Relaxed structures: Na2PtS2

In Na2PtS2, every Na atom was replaced by Li or K. Each began in the structure of Na2PtS2, and the atoms and the lattice relaxed within its symmetry.

Na2PtS2 (Cmc21), relaxed in LDA (GPAW):
{"group": "Cmc2_1", "cell": {"a": 3.518, "b": 10.156, "c": 10.61}, "sites": [["Na", "4a", 0, 0.0683, 0.0002], ["Na", "4a", 0, 0.3323, 0.7831], ["Pt", "4a", 0, 0.3629, 0.1212], ["S", "4a", 0, 0.0548, 0.7411], ["S", "4a", 0, 0.2193, 0.5007]]}

Na2PtS2 (Cmc21), relaxed in r2SCAN+SOC (our DFT code):
{"group": "Cmc2_1", "cell": {"a": 3.557, "b": 10.377, "c": 10.849}, "sites": [["Na", "4a", 0, 0.0676, 0.9988], ["Na", "4a", 0, 0.3282, 0.7832], ["Pt", "4a", 0, 0.3647, 0.1216], ["S", "4a", 0, 0.0507, 0.7394], ["S", "4a", 0, 0.2197, 0.5033]]}

Li2PtS2 (Cmc21), relaxed in PBEsol (our DFT code):
{"group": "Cmc2_1", "cell": {"a": 3.513, "b": 9.121, "c": 9.974}, "sites": [["Li", "4a", 0, 0.058, 0.007], ["Li", "4a", 0, 0.3335, 0.781], ["Pt", "4a", 0, 0.3532, 0.1189], ["S", "4a", 0, 0.0559, 0.7501], ["S", "4a", 0, 0.2394, 0.4892]]}

Li2PtS2 (Cmc21), relaxed in r2SCAN+SOC (our DFT code):
{"group": "Cmc2_1", "cell": {"a": 3.509, "b": 9.146, "c": 10.305}, "sites": [["Li", "4a", 0, 0.0593, 0.0032], ["Li", "4a", 0, 0.329, 0.7835], ["Pt", "4a", 0, 0.3565, 0.1197], ["S", "4a", 0, 0.0526, 0.7484], ["S", "4a", 0, 0.2356, 0.4915]]}

K2PtS2 (Cmc21), relaxed in PBEsol (our DFT code):
{"group": "Cmc2_1", "cell": {"a": 3.617, "b": 11.46, "c": 11.743}, "sites": [["K", "4a", 0, 0.0771, 0.9939], ["K", "4a", 0, 0.3306, 0.7841], ["Pt", "4a", 0, 0.3703, 0.1228], ["S", "4a", 0, 0.0556, 0.7293], ["S", "4a", 0, 0.2029, 0.5162]]}

K2PtS2 (Cmc21), relaxed in LDA (GPAW):
{"group": "Cmc2_1", "cell": {"a": 3.578, "b": 11.216, "c": 11.488}, "sites": [["K", "4a", 0, 0.077, 0.9943], ["K", "4a", 0, 0.3304, 0.7844], ["Pt", "4a", 0, 0.3702, 0.1226], ["S", "4a", 0, 0.0542, 0.7308], ["S", "4a", 0, 0.2043, 0.5143]]}

K2PtS2 (Cmc21), relaxed in r2SCAN+SOC (our DFT code):
{"group": "Cmc2_1", "cell": {"a": 3.623, "b": 11.579, "c": 11.87}, "sites": [["K", "4a", 0, 0.0755, 0.9934], ["K", "4a", 0, 0.3285, 0.7841], ["Pt", "4a", 0, 0.3703, 0.1231], ["S", "4a", 0, 0.054, 0.7294], ["S", "4a", 0, 0.2041, 0.5164]]}

K2PtS2 (Cmc21), relaxed in rev-vdW-DF2 (CP2K):
{"group": "Cmc2_1", "cell": {"a": 3.644, "b": 11.506, "c": 11.775}, "sites": [["K", "4a", 0, 0.0751, 0.9944], ["K", "4a", 0, 0.3295, 0.7837], ["Pt", "4a", 0, 0.3694, 0.1229], ["S", "4a", 0, 0.0547, 0.7308], ["S", "4a", 0, 0.2052, 0.5145]]}
